Relaxed structures: YTl

In YTl, a fraction x of the Tl atoms was replaced by Zn. Every composition used one cell of 6 atoms with 3 of these sites, and the atoms and the lattice relaxed.

YTl (R-3m), relaxed in PBEsol (VASP):
{"group": "R-3m", "cell": {"a": 5.285, "c": 6.475}, "sites": [["Tl", "3a", 0, 0, 0], ["Y", "3b", 0, 0, 0.5]]}

YTl (R-3m), relaxed in LDA (ABINIT):
{"group": "R-3m", "cell": {"a": 5.225, "c": 6.397}, "sites": [["Tl", "3a", 0, 0, 0], ["Y", "3b", 0, 0, 0.5]]}

YTl (R-3m), relaxed in optB88-vdW (SIESTA):
{"group": "R-3m", "cell": {"a": 5.362, "c": 6.571}, "sites": [["Tl", "3a", 0, 0, 0], ["Y", "3b", 0, 0, 0.5]]}

Y3Tl2Zn (P-3m1), relaxed in LDA (ABINIT):
{"group": "P-3m1", "cell": {"a": 5.127, "c": 6.308}, "sites": [["Tl", "2d", "1/3", "2/3", 0.6752], ["Y", "1b", 0, 0, 0.5], ["Y", "2d", "1/3", "2/3", 0.1615], ["Zn", "1a", 0, 0, 0]]}

Y3TlZn2 (P-3m1), relaxed in LDA (ABINIT):
{"group": "P-3m1", "cell": {"a": 5.025, "c": 6.197}, "sites": [["Tl", "1b", 0, 0, 0.5], ["Y", "1a", 0, 0, 0], ["Y", "2d", "1/3", "2/3", 0.6829], ["Zn", "2d", "1/3", "2/3", 0.1583]]}

Y3TlZn2 (P-3m1), relaxed in optB88-vdW (SIESTA):
{"group": "P-3m1", "cell": {"a": 5.135, "c": 6.324}, "sites": [["Tl", "1b", 0, 0, 0.5], ["Y", "1a", 0, 0, 0], ["Y", "2d", "1/3", "2/3", 0.6869], ["Zn", "2d", "1/3", "2/3", 0.1668]]}

YZn (R-3m), relaxed in PBEsol (VASP):
{"group": "R-3m", "cell": {"a": 4.976, "c": 6.103}, "sites": [["Y", "3b", 0, 0, 0.5], ["Zn", "3a", 0, 0, 0]]}

YZn (started in R-3m), relaxed in LDA (ABINIT):
{"group": "Pm-3m", "cell": {"a": 3.474}, "sites": [["Y", "1b", 0.5, 0.5, 0.5], ["Zn", "1a", 0, 0, 0]]}

YZn (R-3m), relaxed in optB88-vdW (SIESTA):
{"group": "R-3m", "cell": {"a": 5.021, "c": 6.162}, "sites": [["Y", "3b", 0, 0, 0.5], ["Zn", "3a", 0, 0, 0]]}
